Relaxed structures: Ba2Mg3Ag

In Ba2Mg3Ag, one Ba atom in 8 was replaced by Sr, Zr or Cs. All runs used one cell of 24 atoms, in which the atoms and the lattice relaxed.

Ba2Mg3Ag (R-3m), relaxed in PBEsol (our DFT code):
{"group": "R-3m", "cell": {"a": 6.339, "c": 15.577}, "sites": [["Ag", "3a", 0, 0, 0], ["Ba", "6c", 0, 0, 0.3736], ["Mg", "9d", 0, 0.5, 0.5]]}

Ba2Mg3Ag (R-3m), relaxed in SOGGA (VASP):
{"group": "R-3m", "cell": {"a": 6.321, "c": 15.522}, "sites": [["Ag", "3a", 0, 0, 0], ["Ba", "6c", 0, 0, 0.3736], ["Mg", "9d", 0, 0.5, 0.5]]}

Ba2Mg3Ag (R-3m), relaxed in r2SCAN+SOC (our DFT code):
{"group": "R-3m", "cell": {"a": 6.363, "c": 16.256}, "sites": [["Ag", "3a", 0, 0, 0], ["Ba", "6c", 0, 0, 0.3731], ["Mg", "9d", 0, 0.5, 0.5]]}

Ba2Mg3Ag (R-3m), relaxed in HSE06 (our DFT code):
{"group": "R-3m", "cell": {"a": 6.441, "c": 16.258}, "sites": [["Ag", "3a", 0, 0, 0], ["Ba", "6c", 0, 0, 0.3739], ["Mg", "9d", 0, 0.5, 0.5]]}

Ba2Mg3Ag (R-3m), relaxed in HISS (our DFT code):
{"group": "R-3m", "cell": {"a": 6.452, "c": 16.334}, "sites": [["Ag", "3a", 0, 0, 0], ["Ba", "6c", 0, 0, 0.3739], ["Mg", "9d", 0, 0.5, 0.5]]}

Sr substituting for Ba in Ba2Mg3Ag (R-3m), 1 in 8, relaxed in r2SCAN (our DFT code):
{"group": "R3m", "cell": {"a": 12.712, "c": 16.111}, "sites": [["Ag", "3a", 0, 0, 0.997], ["Ag", "9b", 0.1697, 0.3394, 0.3326], ["Ba", "3a", 0, 0, 0.3731], ["Ba", "9b", 0.0006, 0.5003, 0.6273], ["Ba", "9b", 0.1678, 0.3355, 0.7067], ["Mg", "9b", 0.0831, 0.1663, 0.1674], ["Mg", "9b", 0.167, 0.0835, 0.8298], ["Mg", "18c", 0.0856, 0.4182, 0.1689], ["Sr", "3a", 0, 0, 0.6252]]}

Sr substituting for Ba in Ba2Mg3Ag (R-3m), 1 in 8, relaxed in PBEsol (our DFT code):
{"group": "R3m", "cell": {"a": 12.645, "c": 15.503}, "sites": [["Ag", "3a", 0, 0, 0.9981], ["Ag", "9b", 0.1688, 0.3376, 0.3332], ["Ba", "3a", 0, 0, 0.3731], ["Ba", "9b", 0.0003, 0.5001, 0.6267], ["Ba", "9b", 0.1673, 0.3346, 0.7071], ["Mg", "9b", 0.0832, 0.1663, 0.1668], ["Mg", "9b", 0.1667, 0.0833, 0.8309], ["Mg", "18c", 0.085, 0.418, 0.1682], ["Sr", "3a", 0, 0, 0.6255]]}

Sr substituting for Ba in Ba2Mg3Ag (R-3m), 1 in 8, relaxed in SOGGA (VASP):
{"group": "R3m", "cell": {"a": 12.612, "c": 15.453}, "sites": [["Ag", "3a", 0, 0, 0.9985], ["Ag", "9b", 0.1684, 0.3368, 0.3333], ["Ba", "3a", 0, 0, 0.3729], ["Ba", "9b", 0.0001, 0.5001, 0.6266], ["Ba", "9b", 0.1674, 0.3348, 0.7071], ["Mg", "9b", 0.0832, 0.1664, 0.1667], ["Mg", "9b", 0.1666, 0.0833, 0.8311], ["Mg", "18c", 0.0848, 0.418, 0.1681], ["Sr", "3a", 0, 0, 0.6256]]}

Sr substituting for Ba in Ba2Mg3Ag (R-3m), 1 in 8, relaxed in r2SCAN+SOC (our DFT code):
{"group": "R3m", "cell": {"a": 12.715, "c": 16.108}, "sites": [["Ag", "3a", 0, 0, 0.9974], ["Ag", "9b", 0.1696, 0.3392, 0.3325], ["Ba", "3a", 0, 0, 0.373], ["Ba", "9b", 0, 0.5, 0.6271], ["Ba", "9b", 0.1675, 0.3349, 0.7069], ["Mg", "9b", 0.083, 0.1661, 0.167], ["Mg", "9b", 0.1667, 0.0833, 0.8302], ["Mg", "18c", 0.0856, 0.4182, 0.1689], ["Sr", "3a", 0, 0, 0.6252]]}

Sr substituting for Ba in Ba2Mg3Ag (R-3m), 1 in 8, relaxed in HSE06 (our DFT code):
{"group": "R3m", "cell": {"a": 12.864, "c": 16.117}, "sites": [["Ag", "3a", 0, 0, 0.9982], ["Ag", "9b", 0.169, 0.3379, 0.3328], ["Ba", "3a", 0, 0, 0.3744], ["Ba", "9b", 0.0001, 0.5, 0.6264], ["Ba", "9b", 0.1669, 0.3338, 0.7072], ["Mg", "9b", 0.0828, 0.1655, 0.1667], ["Mg", "9b", 0.1664, 0.0832, 0.831], ["Mg", "18c", 0.0851, 0.4179, 0.1685], ["Sr", "3a", 0, 0, 0.6244]]}

Sr substituting for Ba in Ba2Mg3Ag (R-3m), 1 in 8, relaxed in HISS (our DFT code):
{"group": "R3m", "cell": {"a": 12.886, "c": 16.191}, "sites": [["Ag", "3a", 0, 0, 0.9981], ["Ag", "9b", 0.1688, 0.3377, 0.3329], ["Ba", "3a", 0, 0, 0.3744], ["Ba", "9b", 0.0001, 0.5, 0.6264], ["Ba", "9b", 0.1669, 0.3339, 0.7072], ["Mg", "9b", 0.0828, 0.1655, 0.1667], ["Mg", "9b", 0.1664, 0.0832, 0.831], ["Mg", "18c", 0.0851, 0.4178, 0.1684], ["Sr", "3a", 0, 0, 0.6244]]}

Zr substituting for Ba in Ba2Mg3Ag (R-3m), 1 in 8, relaxed in r2SCAN (our DFT code):
{"group": "R3m", "cell": {"a": 12.58, "c": 15.77}, "sites": [["Ag", "3a", 0, 0, 0.998], ["Ag", "9b", 0.1784, 0.3569, 0.3291], ["Ba", "3a", 0, 0, 0.3773], ["Ba", "9b", 0.0042, 0.5021, 0.6277], ["Ba", "9b", 0.0042, 0.5021, 0.3729], ["Mg", "9b", 0.0836, 0.1672, 0.1696], ["Mg", "9b", 0.1648, 0.0824, 0.8192], ["Mg", "18c", 0.0942, 0.4266, 0.1747], ["Zr", "3a", 0, 0, 0.6206]]}

Zr substituting for Ba in Ba2Mg3Ag (R-3m), 1 in 8, relaxed in PBEsol (our DFT code):
{"group": "R3m", "cell": {"a": 12.482, "c": 15.218}, "sites": [["Ag", "3a", 0, 0, 0.0017], ["Ag", "9b", 0.0152, 0.5076, 0.0026], ["Ba", "3a", 0, 0, 0.6209], ["Ba", "9b", 0.1688, 0.3376, 0.9608], ["Ba", "9b", 0.1689, 0.3378, 0.7059], ["Mg", "9b", 0.0818, 0.1637, 0.1806], ["Mg", "9b", 0.1672, 0.0836, 0.8304], ["Mg", "18c", 0.0004, 0.2408, 0.493], ["Zr", "3a", 0, 0, 0.3785]]}

Zr substituting for Ba in Ba2Mg3Ag (R-3m), 1 in 8, relaxed in SOGGA (VASP):
{"group": "R3m", "cell": {"a": 12.444, "c": 15.168}, "sites": [["Ag", "3a", 0, 0, 0.0026], ["Ag", "9b", 0.0151, 0.5076, 0.0021], ["Ba", "3a", 0, 0, 0.6214], ["Ba", "9b", 0.1686, 0.3373, 0.9608], ["Ba", "9b", 0.1687, 0.3374, 0.7059], ["Mg", "9b", 0.0818, 0.1635, 0.18], ["Mg", "9b", 0.1673, 0.0836, 0.8306], ["Mg", "18c", 0.0003, 0.241, 0.4933], ["Zr", "3a", 0, 0, 0.3779]]}

Zr substituting for Ba in Ba2Mg3Ag (R-3m), 1 in 8, relaxed in r2SCAN+SOC (our DFT code):
{"group": "R3m", "cell": {"a": 12.573, "c": 15.781}, "sites": [["Ag", "3a", 0, 0, 0.9981], ["Ag", "9b", 0.1787, 0.3574, 0.329], ["Ba", "3a", 0, 0, 0.3772], ["Ba", "9b", 0.0042, 0.5021, 0.6278], ["Ba", "9b", 0.0043, 0.5021, 0.3729], ["Mg", "9b", 0.0836, 0.1672, 0.1696], ["Mg", "9b", 0.1648, 0.0824, 0.8193], ["Mg", "18c", 0.0942, 0.4266, 0.1747], ["Zr", "3a", 0, 0, 0.6208]]}

Zr substituting for Ba in Ba2Mg3Ag (R-3m), 1 in 8, relaxed in HSE06 (our DFT code):
{"group": "R3m", "cell": {"a": 12.696, "c": 15.781}, "sites": [["Ag", "3a", 0, 0, 0.0002], ["Ag", "9b", 0.1781, 0.3563, 0.3298], ["Ba", "3a", 0, 0, 0.3795], ["Ba", "9b", 0.0037, 0.5018, 0.627], ["Ba", "9b", 0.0084, 0.5042, 0.3727], ["Mg", "9b", 0.0831, 0.1662, 0.1685], ["Mg", "9b", 0.1643, 0.0821, 0.8201], ["Mg", "18c", 0.0945, 0.4271, 0.1745], ["Zr", "3a", 0, 0, 0.6191]]}

Zr substituting for Ba in Ba2Mg3Ag (R-3m), 1 in 8, relaxed in HISS (our DFT code):
{"group": "R3m", "cell": {"a": 12.719, "c": 15.824}, "sites": [["Ag", "3a", 0, 0, 0.9986], ["Ag", "9b", 0.1782, 0.3564, 0.3301], ["Ba", "3a", 0, 0, 0.3793], ["Ba", "9b", 0.0039, 0.5019, 0.6272], ["Ba", "9b", 0.0078, 0.5039, 0.3727], ["Mg", "9b", 0.0832, 0.1665, 0.169], ["Mg", "9b", 0.1643, 0.0821, 0.8195], ["Mg", "18c", 0.0945, 0.4273, 0.1745], ["Zr", "3a", 0, 0, 0.6201]]}

Cs substituting for Ba in Ba2Mg3Ag (R-3m), 1 in 8, relaxed in r2SCAN (our DFT code):
{"group": "R3m", "cell": {"a": 12.786, "c": 16.428}, "sites": [["Ag", "3a", 0, 0, 0.0071], ["Ag", "9b", 0.0183, 0.5092, 0.9972], ["Ba", "3a", 0, 0, 0.3723], ["Ba", "9b", 0.0079, 0.5039, 0.3734], ["Ba", "9b", 0.1682, 0.3364, 0.9589], ["Cs", "3a", 0, 0, 0.6318], ["Mg", "9b", 0.0835, 0.167, 0.1628], ["Mg", "9b", 0.1655, 0.0828, 0.8467], ["Mg", "18c", 0.0018, 0.2551, 0.4953]]}

Cs substituting for Ba in Ba2Mg3Ag (R-3m), 1 in 8, relaxed in PBEsol (our DFT code):
{"group": "R3m", "cell": {"a": 12.719, "c": 15.722}, "sites": [["Ag", "3a", 0, 0, 0.0046], ["Ag", "9b", 0.0163, 0.5081, 0.9978], ["Ba", "3a", 0, 0, 0.3733], ["Ba", "9b", 0.0061, 0.503, 0.3736], ["Ba", "9b", 0.1681, 0.3362, 0.9588], ["Cs", "3a", 0, 0, 0.6303], ["Mg", "9b", 0.083, 0.166, 0.1633], ["Mg", "9b", 0.1658, 0.0829, 0.8444], ["Mg", "18c", 0.0007, 0.2543, 0.4964]]}

Cs substituting for Ba in Ba2Mg3Ag (R-3m), 1 in 8, relaxed in SOGGA (VASP):
{"group": "R3m", "cell": {"a": 12.683, "c": 15.64}, "sites": [["Ag", "3a", 0, 0, 0.0036], ["Ag", "9b", 0.0145, 0.5072, 0.9985], ["Ba", "3a", 0, 0, 0.3736], ["Ba", "9b", 0.0056, 0.5028, 0.3734], ["Ba", "9b", 0.1679, 0.3357, 0.9589], ["Cs", "3a", 0, 0, 0.63], ["Mg", "9b", 0.0829, 0.1658, 0.1637], ["Mg", "9b", 0.1664, 0.0832, 0.8429], ["Mg", "18c", 0.0002, 0.2538, 0.4968]]}

Cs substituting for Ba in Ba2Mg3Ag (R-3m), 1 in 8, relaxed in r2SCAN+SOC (our DFT code):
{"group": "R3m", "cell": {"a": 12.78, "c": 16.423}, "sites": [["Ag", "3a", 0, 0, 0.0068], ["Ag", "9b", 0.0181, 0.5091, 0.997], ["Ba", "3a", 0, 0, 0.3724], ["Ba", "9b", 0.0079, 0.5039, 0.3733], ["Ba", "9b", 0.1683, 0.3366, 0.9591], ["Cs", "3a", 0, 0, 0.6314], ["Mg", "9b", 0.0835, 0.1669, 0.1629], ["Mg", "9b", 0.1654, 0.0827, 0.8465], ["Mg", "18c", 0.0017, 0.255, 0.4954]]}

Cs substituting for Ba in Ba2Mg3Ag (R-3m), 1 in 8, relaxed in HSE06 (our DFT code):
{"group": "R3m", "cell": {"a": 12.932, "c": 16.425}, "sites": [["Ag", "3a", 0, 0, 0.0074], ["Ag", "9b", 0.0178, 0.5089, 0.9971], ["Ba", "3a", 0, 0, 0.3729], ["Ba", "9b", 0.0062, 0.5031, 0.3742], ["Ba", "9b", 0.1678, 0.3355, 0.9584], ["Cs", "3a", 0, 0, 0.6306], ["Mg", "9b", 0.0834, 0.1669, 0.1632], ["Mg", "9b", 0.1662, 0.0831, 0.8457], ["Mg", "18c", 0.0013, 0.2552, 0.4956]]}

Cs substituting for Ba in Ba2Mg3Ag (R-3m), 1 in 8, relaxed in HISS (our DFT code):
{"group": "R3m", "cell": {"a": 12.948, "c": 16.49}, "sites": [["Ag", "3a", 0, 0, 0.0074], ["Ag", "9b", 0.0168, 0.5084, 0.9971], ["Ba", "3a", 0, 0, 0.3729], ["Ba", "9b", 0.0068, 0.5034, 0.3741], ["Ba", "9b", 0.1677, 0.3355, 0.9584], ["Cs", "3a", 0, 0, 0.6307], ["Mg", "9b", 0.0834, 0.1668, 0.1632], ["Mg", "9b", 0.1664, 0.0832, 0.8453], ["Mg", "18c", 0.0012, 0.2549, 0.4957]]}
